Relaxed structures: BaO

Films of BaO with (11-20) faces were cut to different thicknesses. Each has the bulk's composition, and bare surfaces. The in-plane lattice was held at the bulk's, and all atoms relaxed.

The (11-20) surface of BaO (P63/mmc), 3.7 Å film, relaxed in HSE06:
8
Lattice="6.5948 0 0 0 6.5504 0 0 0 14.8732" pbc="T T F"
Ba 4.946 1.638 6.451
Ba 1.649 4.913 6.451
O 0 0 7.437
O 3.297 0 7.437
O 0 3.275 7.437
O 3.297 3.275 7.437
Ba 1.649 1.638 8.423
Ba 4.946 4.913 8.423

The (11-20) surface of BaO (P63/mmc), 3.7 Å film, relaxed in PBEsol:
8
Lattice="6.538 0 0 0 6.4888 0 0 0 14.8732" pbc="T T F"
Ba 4.904 1.622 6.435
Ba 1.635 4.867 6.435
O 0 0 7.437
O 3.269 0 7.437
O 0 3.244 7.437
O 3.269 3.244 7.437
Ba 1.635 1.622 8.438
Ba 4.904 4.867 8.438

The (11-20) surface of BaO (P63/mmc), 3.7 Å film, relaxed in r2SCAN:
8
Lattice="6.6166 0 0 0 6.5589 0 0 0 14.8732" pbc="T T F"
Ba 4.962 1.64 6.435
Ba 1.654 4.919 6.435
O 0 0 7.437
O 3.308 0 7.437
O 0 3.279 7.437
O 3.308 3.279 7.437
Ba 1.654 1.64 8.438
Ba 4.962 4.919 8.438

The (11-20) surface of BaO (P63/mmc), 3.7 Å film, relaxed in r2SCAN+rVV10:
8
Lattice="6.5895 0 0 0 6.5211 0 0 0 14.8732" pbc="T T F"
Ba 4.942 1.63 6.425
Ba 1.647 4.891 6.425
O 0 0 7.437
O 3.295 0 7.437
O 0 3.261 7.437
O 3.295 3.261 7.437
Ba 1.647 1.63 8.449
Ba 4.942 4.891 8.449

The (11-20) surface of BaO (P63/mmc), 7.5 Å film, relaxed in HSE06:
16
Lattice="6.5948 0 0 0 6.5504 0 0 0 18.6195" pbc="T T F"
Ba 4.946 1.637 6.321
Ba 1.649 4.914 6.321
O 0 0 7.344
O 3.297 0 7.344
O 0 3.275 7.334
O 3.297 3.275 7.334
Ba 1.649 1.64 8.367
Ba 4.946 4.91 8.367
Ba 4.946 1.635 10.253
Ba 1.649 4.915 10.253
O 0 0 11.285
O 3.297 0 11.285
O 0 3.275 11.276
O 3.297 3.275 11.276
Ba 1.649 1.638 12.299
Ba 4.946 4.912 12.299

The (11-20) surface of BaO (P63/mmc), 7.5 Å film, relaxed in r2SCAN+rVV10:
16
Lattice="6.5895 0 0 0 6.5211 0 0 0 18.6195" pbc="T T F"
Ba 4.942 1.632 6.379
Ba 1.647 4.889 6.379
O 0 0 7.429
O 3.295 0 7.429
O 0 3.261 7.434
O 3.295 3.261 7.434
Ba 1.647 1.628 8.492
Ba 4.942 4.893 8.492
Ba 4.942 1.632 10.128
Ba 1.647 4.889 10.128
O 0 0 11.185
O 3.295 0 11.185
O 0 3.261 11.191
O 3.295 3.261 11.191
Ba 1.647 1.629 12.241
Ba 4.942 4.892 12.241

The (11-20) surface of BaO (P63/mmc), 11.2 Å film, relaxed in HSE06:
24
Lattice="6.5948 0 0 0 6.5504 0 0 0 22.3659" pbc="T T F"
Ba 4.946 1.465 6.383
Ba 1.649 5.086 6.383
O 0 3.275 6.941
O 3.297 3.275 6.941
O 0 0 7.833
O 3.297 0 7.833
Ba 1.649 1.965 8.377
Ba 4.946 4.585 8.377
Ba 4.946 1.254 10.171
Ba 1.649 5.296 10.171
O 0 3.275 10.623
O 3.297 3.275 10.623
O 0 0 11.742
O 3.297 0 11.742
Ba 1.649 2.021 12.195
Ba 4.946 4.529 12.195
Ba 4.946 1.31 13.989
Ba 1.649 5.24 13.989
O 0 3.275 14.533
O 3.297 3.275 14.533
O 0 0 15.425
O 3.297 0 15.425
Ba 1.649 1.811 15.983
Ba 4.946 4.74 15.983

The (11-20) surface of BaO (P63/mmc), 11.2 Å film, relaxed in PBEsol:
24
Lattice="6.538 0 0 0 6.4888 0 0 0 22.3659" pbc="T T F"
Ba 4.904 1.449 6.433
Ba 1.635 5.04 6.433
O 0 3.244 7.057
O 3.269 3.244 7.057
O 0 0 7.847
O 3.269 0 7.847
Ba 1.635 1.935 8.466
Ba 4.904 4.554 8.466
Ba 4.904 1.256 10.15
Ba 1.635 5.233 10.15
O 0 3.244 10.68
O 3.269 3.244 10.68
O 0 0 11.686
O 3.269 0 11.686
Ba 1.635 1.989 12.216
Ba 4.904 4.5 12.216
Ba 4.904 1.309 13.9
Ba 1.635 5.18 13.9
O 0 3.244 14.518
O 3.269 3.244 14.518
O 0 0 15.309
O 3.269 0 15.309
Ba 1.635 1.795 15.932
Ba 4.904 4.693 15.932

The (11-20) surface of BaO (P63/mmc), 11.2 Å film, relaxed in r2SCAN:
24
Lattice="6.6166 0 0 0 6.5589 0 0 0 22.3659" pbc="T T F"
Ba 4.962 1.456 6.4
Ba 1.654 5.102 6.4
O 0 3.279 6.967
O 3.308 3.279 6.967
O 0 0 7.875
O 3.308 0 7.875
Ba 1.654 1.983 8.426
Ba 4.962 4.576 8.426
Ba 4.962 1.24 10.154
Ba 1.654 5.319 10.154
O 0 3.279 10.619
O 3.308 3.279 10.619
O 0 0 11.747
O 3.308 0 11.747
Ba 1.654 2.039 12.212
Ba 4.962 4.52 12.212
Ba 4.962 1.297 13.94
Ba 1.654 5.262 13.94
O 0 3.279 14.49
O 3.308 3.279 14.49
O 0 0 15.399
O 3.308 0 15.399
Ba 1.654 1.823 15.966
Ba 4.962 4.736 15.966

The (11-20) surface of BaO (P63/mmc), 11.2 Å film, relaxed in r2SCAN+rVV10:
24
Lattice="6.5895 0 0 0 6.5211 0 0 0 22.3659" pbc="T T F"
Ba 4.942 1.442 6.431
Ba 1.647 5.079 6.431
O 0 3.261 7.003
O 3.295 3.261 7.003
O 0 0 7.918
O 3.295 0 7.918
Ba 1.647 1.98 8.474
Ba 4.942 4.541 8.474
Ba 4.942 1.225 10.146
Ba 1.647 5.297 10.146
O 0 3.261 10.62
O 3.295 3.261 10.62
O 0 0 11.746
O 3.295 0 11.746
Ba 1.647 2.036 12.22
Ba 4.942 4.485 12.22
Ba 4.942 1.28 13.892
Ba 1.647 5.241 13.892
O 0 3.261 14.448
O 3.295 3.261 14.448
O 0 0 15.363
O 3.295 0 15.363
Ba 1.647 1.819 15.935
Ba 4.942 4.702 15.935

The (11-20) surface of BaO (P63/mmc), 15.0 Å film, relaxed in HSE06:
32
Lattice="6.5948 0 0 0 6.5504 0 0 0 26.1122" pbc="T T F"
Ba 4.946 1.453 6.394
Ba 1.649 5.097 6.394
O 0 3.275 6.853
O 3.297 3.275 6.853
O 0 0 7.94
O 3.297 0 7.94
Ba 1.649 2.017 8.362
Ba 4.946 4.533 8.362
Ba 4.946 1.19 10.176
Ba 1.649 5.361 10.176
O 0 3.275 10.465
O 3.297 3.275 10.465
O 0 0 11.886
O 3.297 0 11.886
Ba 1.649 2.136 12.161
Ba 4.946 4.415 12.161
Ba 4.946 1.14 13.951
Ba 1.649 5.411 13.951
O 0 3.275 14.226
O 3.297 3.275 14.226
O 0 0 15.647
O 3.297 0 15.647
Ba 1.649 2.086 15.936
Ba 4.946 4.465 15.936
Ba 4.946 1.258 17.75
Ba 1.649 5.292 17.75
O 0 3.275 18.173
O 3.297 3.275 18.173
O 0 0 19.259
O 3.297 0 19.259
Ba 1.649 1.822 19.718
Ba 4.946 4.728 19.718

The (11-20) surface of BaO (P63/mmc), 15.0 Å film, relaxed in PBEsol:
32
Lattice="6.538 0 0 0 6.4888 0 0 0 26.1122" pbc="T T F"
Ba 4.904 1.428 6.456
Ba 1.635 5.061 6.456
O 0 3.244 6.97
O 3.269 3.244 6.97
O 0 0 7.964
O 3.269 0 7.964
Ba 1.635 1.994 8.453
Ba 4.904 4.495 8.453
Ba 4.904 1.184 10.186
Ba 1.635 5.305 10.186
O 0 3.244 10.534
O 3.269 3.244 10.534
O 0 0 11.86
O 3.269 0 11.86
Ba 1.635 2.106 12.197
Ba 4.904 4.383 12.197
Ba 4.904 1.138 13.915
Ba 1.635 5.35 13.915
O 0 3.244 14.252
O 3.269 3.244 14.252
O 0 0 15.578
O 3.269 0 15.578
Ba 1.635 2.061 15.927
Ba 4.904 4.428 15.927
Ba 4.904 1.25 17.659
Ba 1.635 5.239 17.659
O 0 3.244 18.148
O 3.269 3.244 18.148
O 0 0 19.142
O 3.269 0 19.142
Ba 1.635 1.817 19.656
Ba 4.904 4.672 19.656

The (11-20) surface of BaO (P63/mmc), 15.0 Å film, relaxed in r2SCAN:
32
Lattice="6.6166 0 0 0 6.5589 0 0 0 26.1122" pbc="T T F"
Ba 4.962 1.445 6.398
Ba 1.654 5.114 6.398
O 0 3.279 6.871
O 3.308 3.279 6.871
O 0 0 7.957
O 3.308 0 7.957
Ba 1.654 2.028 8.394
Ba 4.962 4.531 8.394
Ba 4.962 1.184 10.164
Ba 1.654 5.375 10.164
O 0 3.279 10.471
O 3.308 3.279 10.471
O 0 0 11.883
O 3.308 0 11.883
Ba 1.654 2.141 12.177
Ba 4.962 4.418 12.177
Ba 4.962 1.138 13.936
Ba 1.654 5.421 13.936
O 0 3.279 14.229
O 3.308 3.279 14.229
O 0 0 15.641
O 3.308 0 15.641
Ba 1.654 2.096 15.948
Ba 4.962 4.463 15.948
Ba 4.962 1.252 17.719
Ba 1.654 5.307 17.719
O 0 3.279 18.155
O 3.308 3.279 18.155
O 0 0 19.241
O 3.308 0 19.241
Ba 1.654 1.834 19.715
Ba 4.962 4.725 19.715

The (11-20) surface of BaO (P63/mmc), 15.0 Å film, relaxed in r2SCAN+rVV10:
32
Lattice="6.5895 0 0 0 6.5211 0 0 0 26.1122" pbc="T T F"
Ba 4.942 1.428 6.435
Ba 1.647 5.093 6.435
O 0 3.261 6.915
O 3.295 3.261 6.915
O 0 0 8.001
O 3.295 0 8.001
Ba 1.647 2.023 8.444
Ba 4.942 4.498 8.444
Ba 4.942 1.172 10.173
Ba 1.647 5.349 10.173
O 0 3.261 10.49
O 3.295 3.261 10.49
O 0 0 11.889
O 3.295 0 11.889
Ba 1.647 2.13 12.194
Ba 4.942 4.391 12.194
Ba 4.942 1.13 13.918
Ba 1.647 5.391 13.918
O 0 3.261 14.223
O 3.295 3.261 14.223
O 0 0 15.622
O 3.295 0 15.622
Ba 1.647 2.089 15.939
Ba 4.942 4.432 15.939
Ba 4.942 1.238 17.668
Ba 1.647 5.283 17.668
O 0 3.261 18.111
O 3.295 3.261 18.111
O 0 0 19.197
O 3.295 0 19.197
Ba 1.647 1.832 19.677
Ba 4.942 4.689 19.677
